Computed properties of Sr2MgOsO6 (Fm-3m)

This crystal was derived from Sr2CdOsO6 (Fm-3m; itself made from Ba2NaOsO6 by substitution) by replacing Cd by Mg.

PBEsol: plane-wave DFT (VASP), gave the structure
MACE-MPA-0: machine-learned potential, relaxed for itself

Computing times, on virtual CPUs of a shared server
Method | k-points | One run
PBEsol (VASP) | 7×7×7 | 2.8 min on 1 CPU
MACE-MPA-0 | n/a | under 1 s on 1 CPU
One run is the wall time to compute the 10-atom cell from scratch, at fixed geometry with those k-points, plus any analysis of its bands, orbitals and charges, which differs between methods.

The density of states is a broadened average over interpolated bands, and can be 20% or more from the value at the Fermi level itself. PBEsol often misses the gap of magnetic compounds like this one. Bulk Sr2MgOsO6 was computed with parallel spins. At its relaxed geometry under PBEsol, one antiparallel start ends within 15 meV per magnetic atom, so the true order is left open.

The crystal is cubic (Fm-3m). Its primitive cell in extended XYZ format, in Å:
10
Lattice="0 3.9322 3.9322 3.9322 0 3.9322 3.9322 3.9322 0" pbc="T T T"
O 3.932 5.947 3.932
O 3.932 3.932 1.918
O 3.932 3.932 5.947
O 1.918 3.932 3.932
O 3.932 1.918 3.932
O 5.947 3.932 3.932
Sr 1.966 1.966 1.966
Sr 5.898 5.898 5.898
Mg 3.932 3.932 3.932
Os 0 0 0

Property | Method and value
Formation energy (eV/atom) | PBEsol gives −2.316, MACE-MPA-0 gives −2.376
Spin moment per atom (μB) | PBEsol gives 0.17
Volume per atom (Å³) | PBEsol gives 12.16, MACE-MPA-0 gives 12.70
Bulk modulus (GPa) | MACE-MPA-0 gives 123
Density of states at E_F (states/eV per atom) | PBEsol gives 0.43

It has no band gap in PBEsol, and the states at the Fermi level are mainly Os d and O p.

At 0 K, MACE-MPA-0 finds it unstable, with imaginary vibration at the zone centre (down to 102i cm⁻¹).